Relaxed structures: K2RbYI6

In K2RbYI6, every Y atom was replaced by Sc, La or Er. Each began in the structure of K2RbYI6, and the atoms and the lattice relaxed within its symmetry.

K2RbYI6 (R3), relaxed in PBEsol:
{"group": "R3", "cell": {"a": 8.61, "c": 22.224}, "sites": [["I", "9b", 0.0026, 0.7248, 0.38], ["I", "9b", 0.0614, 0.3586, 0.8888], ["K", "3a", 0, 0, 0.4995], ["K", "3a", 0, 0, 0.9858], ["Rb", "3a", 0, 0, 0.786], ["Y", "3a", 0, 0, 0.2969]]}

K2RbYI6 (R3), relaxed in r2SCAN0:
{"group": "R3", "cell": {"a": 8.678, "c": 22.591}, "sites": [["I", "9b", 0.026, 0.3927, 0.4438], ["I", "9b", 0.0578, 0.6707, 0.2873], ["K", "3a", 0, 0, 0.0146], ["K", "3a", 0, 0, 0.5016], ["Rb", "3a", 0, 0, 0.2129], ["Y", "3a", 0, 0, 0.7028]]}

K2RbScI6 (R3), relaxed in r2SCAN:
{"group": "R3", "cell": {"a": 8.595, "c": 22.199}, "sites": [["I", "9b", 0.0153, 0.7363, 0.376], ["I", "9b", 0.0713, 0.3707, 0.8905], ["K", "3a", 0, 0, 0.5003], ["K", "3a", 0, 0, 0.988], ["Rb", "3a", 0, 0, 0.7894], ["Sc", "3a", 0, 0, 0.2976]]}

K2RbScI6 (R3), relaxed in r2SCAN0:
{"group": "R3", "cell": {"a": 8.578, "c": 22.104}, "sites": [["I", "9b", 0.0158, 0.7372, 0.3759], ["I", "9b", 0.0721, 0.3709, 0.8903], ["K", "3a", 0, 0, 0.5009], ["K", "3a", 0, 0, 0.9885], ["Rb", "3a", 0, 0, 0.7891], ["Sc", "3a", 0, 0, 0.2974]]}

K2RbLaI6 (R3), relaxed in PBEsol:
{"group": "R3", "cell": {"a": 8.709, "c": 22.624}, "sites": [["I", "9b", 0.0082, 0.7235, 0.6168], ["I", "9b", 0.0103, 0.3809, 0.4453], ["K", "3a", 0, 0, 0.0154], ["K", "3a", 0, 0, 0.5023], ["La", "3a", 0, 0, 0.7046], ["Rb", "3a", 0, 0, 0.2168]]}

K2RbLaI6 (R3), relaxed in r2SCAN0:
{"group": "R3", "cell": {"a": 8.783, "c": 23.026}, "sites": [["I", "9b", 0.008, 0.7217, 0.6172], ["I", "9b", 0.0112, 0.3787, 0.4447], ["K", "3a", 0, 0, 0.0162], ["K", "3a", 0, 0, 0.5035], ["La", "3a", 0, 0, 0.7042], ["Rb", "3a", 0, 0, 0.2158]]}

K2RbErI6 (R3), spin-polarized, relaxed in r2SCAN:
{"group": "R3", "cell": {"a": 8.657, "c": 22.72}, "sites": [["Er", "3a", 0, 0, 0.7024], ["I", "9b", 0.0285, 0.3944, 0.4436], ["I", "9b", 0.059, 0.6721, 0.2877], ["K", "3a", 0, 0, 0.0151], ["K", "3a", 0, 0, 0.502], ["Rb", "3a", 0, 0, 0.2119]]}

K2RbErI6 (R3), spin-polarized, relaxed in r2SCAN0:
{"group": "R3", "cell": {"a": 8.655, "c": 22.61}, "sites": [["Er", "3a", 0, 0, 0.2973], ["I", "9b", 0.0056, 0.7261, 0.3789], ["I", "9b", 0.0611, 0.3612, 0.8897], ["K", "3a", 0, 0, 0.4984], ["K", "3a", 0, 0, 0.9855], ["Rb", "3a", 0, 0, 0.7876]]}

K2RbScI6 (R3), held on the lattice of K2RbYI6, relaxed in PBEsol:
{"group": "R3", "cell": {"a": 8.611, "c": 22.213}, "sites": [["I", "9b", 0.0157, 0.74, 0.3755], ["I", "9b", 0.0751, 0.3718, 0.8914], ["K", "3a", 0, 0, 0.4996], ["K", "3a", 0, 0, 0.9889], ["Rb", "3a", 0, 0, 0.7882], ["Sc", "3a", 0, 0, 0.2973]]}

K2RbScI6 (R3), held on the lattice of K2RbYI6, relaxed in r2SCAN:
{"group": "R3", "cell": {"a": 8.687, "c": 22.7}, "sites": [["I", "9b", 0.0344, 0.2948, 0.7745], ["I", "9b", 0.0725, 0.6835, 0.2917], ["K", "3a", 0, 0, 0.012], ["K", "3a", 0, 0, 0.5016], ["Rb", "3a", 0, 0, 0.2106], ["Sc", "3a", 0, 0, 0.7023]]}

K2RbScI6 (R3), held on the lattice of K2RbYI6, relaxed in r2SCAN0:
{"group": "R3", "cell": {"a": 8.675, "c": 22.613}, "sites": [["I", "9b", 0.0349, 0.2944, 0.7746], ["I", "9b", 0.0735, 0.6839, 0.2918], ["K", "3a", 0, 0, 0.0116], ["K", "3a", 0, 0, 0.5011], ["Rb", "3a", 0, 0, 0.2109], ["Sc", "3a", 0, 0, 0.7024]]}
